Relaxed structures: Si2CGe

One point defect at a time was put into Si2CGe: Ge-on-C antisite; Si vacancy (3-fold site). The perfect cell has 32 atoms. Its lattice was held, and the atoms relaxed.

Si2CGe (P63mc), relaxed in PBEsol (VASP):
{"group": "P6_3mc", "cell": {"a": 3.414, "c": 11.852}, "sites": [["C", "2a", 0, 0, 0.4991], ["Ge", "2b", "1/3", "2/3", 0.7433], ["Si", "2a", 0, 0, 0.3384], ["Si", "2b", "1/3", "2/3", 0.5432]]}

A neutral Ge-on-C antisite in Si2CGe (P63mc), 32-atom cell, relaxed in PBEsol (VASP):
{"group": "P3m1", "cell": {"a": 6.829, "c": 11.852}, "sites": [["C", "1a", 0, 0, 0.0008], ["C", "3d", 0.0041, 0.502, 0.4985], ["C", "3d", 0.5001, 0.0001, 0.0008], ["Ge", "1a", 0, 0, 0.5029], ["Ge", "1b", "1/3", "2/3", 0.7551], ["Ge", "1c", "2/3", "1/3", 0.2573], ["Ge", "3d", 0.1693, 0.3387, 0.2526], ["Ge", "3d", 0.3522, 0.1761, 0.7618], ["Si", "1a", 0, 0, 0.1624], ["Si", "1a", 0, 0, 0.6947], ["Si", "1b", "1/3", "2/3", 0.9563], ["Si", "1c", "2/3", "1/3", 0.4578], ["Si", "3d", 0.0011, 0.5006, 0.6586], ["Si", "3d", 0.1867, 0.3733, 0.4492], ["Si", "3d", 0.3366, 0.1683, 0.9592], ["Si", "3d", 0.5015, 0.0029, 0.1595]]}

A neutral Si vacancy (3-fold site) in Si2CGe (P63mc), 32-atom cell, relaxed in PBEsol (VASP):
{"group": "P3m1", "cell": {"a": 6.829, "c": 11.852}, "sites": [["C", "1c", "2/3", "1/3", 0.4974], ["C", "1c", "2/3", "1/3", 0.9938], ["C", "3d", 0.1639, 0.3279, 0.4995], ["C", "3d", 0.1743, 0.3487, 0.9943], ["Ge", "1a", 0, 0, 0.918], ["Ge", "1b", "1/3", "2/3", 0.2593], ["Ge", "3d", 0.0185, 0.5093, 0.7455], ["Ge", "3d", 0.3311, 0.1656, 0.2498], ["Si", "1b", "1/3", "2/3", 0.4631], ["Si", "1c", "2/3", "1/3", 0.1532], ["Si", "1c", "2/3", "1/3", 0.6585], ["Si", "3d", 0.0066, 0.5033, 0.9482], ["Si", "3d", 0.1248, 0.2495, 0.6608], ["Si", "3d", 0.1696, 0.3392, 0.1519], ["Si", "3d", 0.3304, 0.1652, 0.4524]]}
